Relaxed structures: Sn3S4Se2

The S and Se atoms of Sn3S4Se2 were arranged in different patterns on the sites that they share. All patterns used one cell of 9 atoms with 6 of these sites, and the atoms and the lattice relaxed.

Sn3S4Se2 (P-3m1), P-3m1 order with 17% unlike pairs, relaxed in PBE+D3(BJ) (GPAW):
{"group": "P-3m1", "cell": {"a": 3.721, "c": 17.577}, "sites": [["S", "2d", "1/3", "2/3", 0.4206], ["S", "2d", "1/3", "2/3", 0.7453], ["Se", "2d", "1/3", "2/3", 0.0925], ["Sn", "1a", 0, 0, 0], ["Sn", "2c", 0, 0, 0.3378]]}

Sn3S4Se2 (P-3m1), P-3m1 order with 33% unlike pairs, relaxed in PBE+D3(BJ) (GPAW):
{"group": "P-3m1", "cell": {"a": 3.721, "c": 17.582}, "sites": [["S", "2d", "1/3", "2/3", 0.083], ["S", "2d", "1/3", "2/3", 0.4215], ["Se", "2d", "1/3", "2/3", 0.7539], ["Sn", "1a", 0, 0, 0], ["Sn", "2c", 0, 0, 0.3383]]}
